Tetragonal TlCdVF6 from first principles

The starting structure is that of LiMnVF6 (P42nm), with Li replaced by Tl, and Mn replaced by Cd.

Method
VASP relaxed the atoms and the lattice in PBE+U, with PBE PAW potentials (F, V_pv, Cd, Tl_d), a 520 eV cutoff, Gaussian smearing of 0.05 eV, U = 3.25 eV on V d and 4×4×2 k-points along the computed cell's own vectors. r2SCAN was run once at that geometry, with no U, from the same starting spins. The spins are collinear and spin–orbit coupling is left out, so no moment has an orbital part. An atom's moment is the part within a sphere round it, so the atoms' moments needn't add up to the cell's. In a test, such moments on V to Ni lay typically 0.2 to 0.4 μB from measured ordered moments. In a test, a search of spin orders like the one below ended with antiparallel spins for three in four known antiferromagnets, and with parallel ones for seven in eight ferromagnets.

Computing times, on virtual CPUs of a shared Intel Xeon server
Method | k-points | Work | Runs | Total CPU time
PBE+U (VASP) | 4×4×2 | 1 cell of 18 atoms, relaxed | 4 | 60 min
r2SCAN (VASP) | 4×4×2 | 1 cell of 18 atoms, fixed geometry | 1 | 46 min
A total includes any relaxation, mostly from another method's geometry, and further runs for band edges, spin states, other properties or references, whose cells and meshes can differ.

The PBE+U formation energy is against the pure elements, each relaxed by the same method but with no U on V. It includes the fitted corrections of Wang et al. (2021) that the Materials Project uses: −0.462 eV for each F and −1.700 eV for each V. In a test on known compounds, such values lay typically 0.05 eV per atom from measured enthalpies, and over 0.18 in one case of ten. It doesn't show whether the crystal is stable against other compounds.

Structure
The crystal is tetragonal, P42nm (No. 102), with a = 5.406 Å, c = 10.451 Å. These and the sites are of the conventional cell, and the computed one has 18 atoms.

Element | Site | Position | Spin moment in PBE+U (μB) | Spin moment in r2SCAN (μB)
F | 4c | 0.2941, 0.2941, 0.0418 | 0.01 | 0.01
F | 4c | 0.3391, 0.3391, 0.3165 | 0.00 | 0.00
F | 4c | 0.2458, 0.7542, 0.1371 | 0.00 | 0.00
V | 2a | 0, 0, 0.6668 | 1.90 | 1.86
Cd | 2a | 0, 0, 0.0063 | 0.00 | 0.00
Tl | 2a | 0, 0, 0.3323 | 0.00 | 0.00

Results
Property | Method and value
Net spin moment of the 18-atom cell | PBE+U gives 4.00 μB, r2SCAN gives 4.00 μB
Formation energy | PBE+U gives −2.687 eV/atom
Volume | PBE+U gives 16.97 Å³ per atom

In PBE+U the state given has parallel spins, and a gap at the computed k-points. Its spins started with sizes of 3 μB on V. The crystal was first relaxed from a start with parallel spins, and one other pattern of signs was then tried at that geometry. The first state is the one given. The other had antiparallel spins that cancel, and lay within 1 meV per atom of V of it, above or below. So small a difference leaves the true order open. The relaxation kept the symmetry of the atoms and their starting spins. Any distortions of under 0.02 Å were then averaged out.